Computed properties of Hf3SnS3Se5 (P3m1)

Hf3SnS3Se5 was built from Hf3ZrS3Se5 (P3m1; itself made from HfSe2 by substitution) by replacing Zr by Sn.

Method
We optimised the atoms and lattice with plane-wave PBE+D3(BJ) in GPAW, keeping the symmetry. We then ran the hybrid HSE03 (VASP), LAK (VASP) and LDA (Quantum ESPRESSO) on the result.

Computing times, on virtual CPUs of a shared server
Method | k-points | One run
PBE+D3(BJ) (GPAW) | 10×10×1 | 3.5 min on 6 CPUs
LDA (Quantum ESPRESSO) | 10×10×1 | not given
LAK (VASP) | 10×10×1 | not given
HSE03 (VASP) | 5×5×1 | not given
One run is the wall time to compute the 12-atom cell from scratch, at fixed geometry with those k-points, plus any analysis of its bands, orbitals and charges, which differs between methods.

The HSE03 k-mesh misses a band edge, which was reached by a step of 0.15 eV along the PBE+D3(BJ) bands. The formation energy's elemental references include the S8 molecule. In PBE+D3(BJ), the valence edge lies off the points of symmetry and was only roughly located, which at times puts the hole mass 10% or more off.

Properties
Property | Method and value
Band gap (eV) | PBE+D3(BJ) gives 0.50, HSE03 gives 0.98, LAK gives 1.07, LDA gives 0.37
Formation energy (eV/atom) | PBE+D3(BJ) gives −1.226
Volume per atom (Å³) | PBE+D3(BJ) gives 23.65
Harmonic-mean electron mass (m_e) | PBE+D3(BJ) gives 0.499, LAK gives 0.551
Harmonic-mean hole mass (m_e) | PBE+D3(BJ) gives 0.67, LAK gives 0.76

In PBE+D3(BJ) the gap is indirect; the valence edge is mainly Se p.

Structure
The crystal is trigonal, P3m1 (No. 156), with a = 3.702 Å, c = 23.904 Å. Its sites are S 1b (1/3, 2/3, 0.3129), 1c (2/3, 1/3, 0.4328), 1b (1/3, 2/3, 0.0661); Se 1b (1/3, 2/3, 0.8178), 1c (2/3, 1/3, 0.9403), 1b (1/3, 2/3, 0.5586), 1c (2/3, 1/3, 0.6811), 1c (2/3, 1/3, 0.1872); Sn 1a (0, 0, 0.7495); Hf 1a (0, 0, 0.0080), 1a (0, 0, 0.4908), 1a (0, 0, 0.2549). Hf has 3 S at 2.55 and 3 Se at 2.68 Å; Sn has 6 Se at 2.69 Å.